Relaxed structures: TlMgInCl6

In TlMgInCl6, every In atom was replaced by Al, Sc, Ga or Y. Each began in the structure of TlMgInCl6, and the atoms and the lattice relaxed within its symmetry.

TlMgInCl6 (P312), relaxed in r2SCAN (our DFT code):
{"group": "P312", "cell": {"a": 6.544, "c": 7.114}, "sites": [["Cl", "6l", 0.3357, 0.0374, 0.7022], ["In", "1b", 0, 0, 0.5], ["Mg", "1f", "2/3", "1/3", 0.5], ["Tl", "1c", "1/3", "2/3", 0]]}

TlMgInCl6 (P312), relaxed in LDA (VASP):
{"group": "P312", "cell": {"a": 6.438, "c": 6.687}, "sites": [["Cl", "6l", 0.3376, 0.0412, 0.7145], ["In", "1b", 0, 0, 0.5], ["Mg", "1f", "2/3", "1/3", 0.5], ["Tl", "1c", "1/3", "2/3", 0]]}

TlMgInCl6 (P312), relaxed in vdW-DF2 (VASP):
{"group": "P312", "cell": {"a": 6.738, "c": 6.955}, "sites": [["Cl", "6l", 0.3399, 0.0477, 0.7128], ["In", "1b", 0, 0, 0.5], ["Mg", "1f", "2/3", "1/3", 0.5], ["Tl", "1c", "1/3", "2/3", 0]]}

TlMgInCl6 (P312), relaxed in r2SCAN+SOC (our DFT code):
{"group": "P312", "cell": {"a": 6.545, "c": 7.089}, "sites": [["Cl", "6l", 0.3357, 0.0374, 0.7029], ["In", "1b", 0, 0, 0.5], ["Mg", "1f", "2/3", "1/3", 0.5], ["Tl", "1c", "1/3", "2/3", 0]]}

TlMgInCl6 (P312), relaxed in B3PW91 (VASP):
{"group": "P312", "cell": {"a": 6.595, "c": 7.266}, "sites": [["Cl", "6l", 0.3352, 0.0391, 0.6977], ["In", "1b", 0, 0, 0.5], ["Mg", "1f", "2/3", "1/3", 0.5], ["Tl", "1c", "1/3", "2/3", 0]]}

TlMgAlCl6 (P312), relaxed in PBEsol (our DFT code):
{"group": "P312", "cell": {"a": 6.278, "c": 7.033}, "sites": [["Al", "1b", 0, 0, 0.5], ["Cl", "6l", 0.3142, 0.0251, 0.6926], ["Mg", "1f", "2/3", "1/3", 0.5], ["Tl", "1c", "1/3", "2/3", 0]]}

TlMgAlCl6 (P312), relaxed in LDA (VASP):
{"group": "P312", "cell": {"a": 6.185, "c": 6.827}, "sites": [["Al", "1b", 0, 0, 0.5], ["Cl", "6l", 0.3157, 0.0251, 0.6973], ["Mg", "1f", "2/3", "1/3", 0.5], ["Tl", "1c", "1/3", "2/3", 0]]}

TlMgAlCl6 (P312), relaxed in vdW-DF2 (VASP):
{"group": "P312", "cell": {"a": 6.434, "c": 7.119}, "sites": [["Al", "1b", 0, 0, 0.5], ["Cl", "6l", 0.3159, 0.0311, 0.6945], ["Mg", "1f", "2/3", "1/3", 0.5], ["Tl", "1c", "1/3", "2/3", 0]]}

TlMgAlCl6 (P312), relaxed in r2SCAN+SOC (our DFT code):
{"group": "P312", "cell": {"a": 6.301, "c": 7.132}, "sites": [["Al", "1b", 0, 0, 0.5], ["Cl", "6l", 0.3142, 0.0251, 0.6901], ["Mg", "1f", "2/3", "1/3", 0.5], ["Tl", "1c", "1/3", "2/3", 0]]}

TlMgAlCl6 (P312), relaxed in HSE06 (our DFT code):
{"group": "P312", "cell": {"a": 6.326, "c": 7.257}, "sites": [["Al", "1b", 0, 0, 0.5], ["Cl", "6l", 0.3134, 0.0264, 0.6863], ["Mg", "1f", "2/3", "1/3", 0.5], ["Tl", "1c", "1/3", "2/3", 0]]}

TlMgScCl6 (P312), relaxed in PBEsol (our DFT code):
{"group": "P312", "cell": {"a": 6.469, "c": 6.942}, "sites": [["Cl", "6l", 0.3313, 0.0382, 0.7049], ["Mg", "1f", "2/3", "1/3", 0.5], ["Sc", "1b", 0, 0, 0.5], ["Tl", "1c", "1/3", "2/3", 0]]}

TlMgScCl6 (P312), relaxed in LDA (VASP):
{"group": "P312", "cell": {"a": 6.398, "c": 6.594}, "sites": [["Cl", "6l", 0.3327, 0.0436, 0.7158], ["Mg", "1f", "2/3", "1/3", 0.5], ["Sc", "1b", 0, 0, 0.5], ["Tl", "1c", "1/3", "2/3", 0]]}

TlMgScCl6 (P312), relaxed in vdW-DF2 (VASP):
{"group": "P312", "cell": {"a": 6.665, "c": 6.926}, "sites": [["Cl", "6l", 0.333, 0.0469, 0.7103], ["Mg", "1f", "2/3", "1/3", 0.5], ["Sc", "1b", 0, 0, 0.5], ["Tl", "1c", "1/3", "2/3", 0]]}

TlMgScCl6 (P312), relaxed in r2SCAN+SOC (our DFT code):
{"group": "P312", "cell": {"a": 6.512, "c": 7.041}, "sites": [["Cl", "6l", 0.3322, 0.0382, 0.7026], ["Mg", "1f", "2/3", "1/3", 0.5], ["Sc", "1b", 0, 0, 0.5], ["Tl", "1c", "1/3", "2/3", 0]]}

TlMgScCl6 (P312), relaxed in HSE06 (our DFT code):
{"group": "P312", "cell": {"a": 6.538, "c": 7.2}, "sites": [["Cl", "6l", 0.3316, 0.0394, 0.6976], ["Mg", "1f", "2/3", "1/3", 0.5], ["Sc", "1b", 0, 0, 0.5], ["Tl", "1c", "1/3", "2/3", 0]]}

TlMgGaCl6 (P312), relaxed in PBEsol (our DFT code):
{"group": "P312", "cell": {"a": 6.321, "c": 7.024}, "sites": [["Cl", "6l", 0.3191, 0.0278, 0.696], ["Ga", "1b", 0, 0, 0.5], ["Mg", "1f", "2/3", "1/3", 0.5], ["Tl", "1c", "1/3", "2/3", 0]]}

TlMgGaCl6 (P312), relaxed in LDA (VASP):
{"group": "P312", "cell": {"a": 6.227, "c": 6.8}, "sites": [["Cl", "6l", 0.3203, 0.0282, 0.7013], ["Ga", "1b", 0, 0, 0.5], ["Mg", "1f", "2/3", "1/3", 0.5], ["Tl", "1c", "1/3", "2/3", 0]]}

TlMgGaCl6 (P312), relaxed in vdW-DF2 (VASP):
{"group": "P312", "cell": {"a": 6.517, "c": 7.087}, "sites": [["Cl", "6l", 0.3239, 0.0364, 0.7006], ["Ga", "1b", 0, 0, 0.5], ["Mg", "1f", "2/3", "1/3", 0.5], ["Tl", "1c", "1/3", "2/3", 0]]}

TlMgGaCl6 (P312), relaxed in r2SCAN+SOC (our DFT code):
{"group": "P312", "cell": {"a": 6.345, "c": 7.129}, "sites": [["Cl", "6l", 0.3189, 0.0275, 0.6932], ["Ga", "1b", 0, 0, 0.5], ["Mg", "1f", "2/3", "1/3", 0.5], ["Tl", "1c", "1/3", "2/3", 0]]}

TlMgGaCl6 (P312), relaxed in HSE06 (our DFT code):
{"group": "P312", "cell": {"a": 6.375, "c": 7.255}, "sites": [["Cl", "6l", 0.3184, 0.0293, 0.6894], ["Ga", "1b", 0, 0, 0.5], ["Mg", "1f", "2/3", "1/3", 0.5], ["Tl", "1c", "1/3", "2/3", 0]]}

TlMgYCl6 (P312), relaxed in PBEsol (our DFT code):
{"group": "P312", "cell": {"a": 6.677, "c": 6.871}, "sites": [["Cl", "6l", 0.3466, 0.0453, 0.7127], ["Mg", "1f", "2/3", "1/3", 0.5], ["Tl", "1c", "1/3", "2/3", 0], ["Y", "1b", 0, 0, 0.5]]}

TlMgYCl6 (P312), relaxed in LDA (VASP):
{"group": "P312", "cell": {"a": 6.617, "c": 6.468}, "sites": [["Cl", "6l", 0.3481, 0.0521, 0.7262], ["Mg", "1f", "2/3", "1/3", 0.5], ["Tl", "1c", "1/3", "2/3", 0], ["Y", "1b", 0, 0, 0.5]]}

TlMgYCl6 (P312), relaxed in vdW-DF2 (VASP):
{"group": "P312", "cell": {"a": 6.888, "c": 6.811}, "sites": [["Cl", "6l", 0.3477, 0.0541, 0.7195], ["Mg", "1f", "2/3", "1/3", 0.5], ["Tl", "1c", "1/3", "2/3", 0], ["Y", "1b", 0, 0, 0.5]]}

TlMgYCl6 (P312), relaxed in r2SCAN+SOC (our DFT code):
{"group": "P312", "cell": {"a": 6.732, "c": 6.945}, "sites": [["Cl", "6l", 0.3475, 0.0459, 0.7109], ["Mg", "1f", "2/3", "1/3", 0.5], ["Tl", "1c", "1/3", "2/3", 0], ["Y", "1b", 0, 0, 0.5]]}

TlMgYCl6 (P312), relaxed in B3PW91 (VASP):
{"group": "P312", "cell": {"a": 6.764, "c": 7.182}, "sites": [["Cl", "6l", 0.3466, 0.0462, 0.7036], ["Mg", "1f", "2/3", "1/3", 0.5], ["Tl", "1c", "1/3", "2/3", 0], ["Y", "1b", 0, 0, 0.5]]}

TlMgYCl6 (P312), relaxed in HSE06 (our DFT code):
{"group": "P312", "cell": {"a": 6.751, "c": 7.133}, "sites": [["Cl", "6l", 0.3469, 0.0465, 0.7047], ["Mg", "1f", "2/3", "1/3", 0.5], ["Tl", "1c", "1/3", "2/3", 0], ["Y", "1b", 0, 0, 0.5]]}

TlMgGaCl6 (P312), held on the lattice of TlMgInCl6, relaxed in r2SCAN (our DFT code):
{"group": "P312", "cell": {"a": 6.544, "c": 7.114}, "sites": [["Cl", "6l", 0.3167, 0.033, 0.6922], ["Ga", "1b", 0, 0, 0.5], ["Mg", "1f", "2/3", "1/3", 0.5], ["Tl", "1c", "1/3", "2/3", 0]]}

TlMgGaCl6 (P312), held on the lattice of TlMgInCl6, relaxed in PBEsol (our DFT code):
{"group": "P312", "cell": {"a": 6.517, "c": 6.985}, "sites": [["Cl", "6l", 0.3169, 0.0332, 0.6954], ["Ga", "1b", 0, 0, 0.5], ["Mg", "1f", "2/3", "1/3", 0.5], ["Tl", "1c", "1/3", "2/3", 0]]}

TlMgGaCl6 (P312), held on the lattice of TlMgInCl6, relaxed in LDA (VASP):
{"group": "P312", "cell": {"a": 6.435, "c": 6.701}, "sites": [["Cl", "6l", 0.3181, 0.0342, 0.7025], ["Ga", "1b", 0, 0, 0.5], ["Mg", "1f", "2/3", "1/3", 0.5], ["Tl", "1c", "1/3", "2/3", 0]]}

TlMgGaCl6 (P312), held on the lattice of TlMgInCl6, relaxed in vdW-DF2 (VASP):
{"group": "P312", "cell": {"a": 6.738, "c": 6.954}, "sites": [["Cl", "6l", 0.3221, 0.0426, 0.7033], ["Ga", "1b", 0, 0, 0.5], ["Mg", "1f", "2/3", "1/3", 0.5], ["Tl", "1c", "1/3", "2/3", 0]]}

TlMgGaCl6 (P312), held on the lattice of TlMgInCl6, relaxed in r2SCAN+SOC (our DFT code):
{"group": "P312", "cell": {"a": 6.544, "c": 7.089}, "sites": [["Cl", "6l", 0.3166, 0.033, 0.6929], ["Ga", "1b", 0, 0, 0.5], ["Mg", "1f", "2/3", "1/3", 0.5], ["Tl", "1c", "1/3", "2/3", 0]]}

TlMgGaCl6 (P312), held on the lattice of TlMgInCl6, relaxed in HSE06 (our DFT code):
{"group": "P312", "cell": {"a": 6.573, "c": 7.231}, "sites": [["Cl", "6l", 0.3162, 0.0349, 0.6886], ["Ga", "1b", 0, 0, 0.5], ["Mg", "1f", "2/3", "1/3", 0.5], ["Tl", "1c", "1/3", "2/3", 0]]}
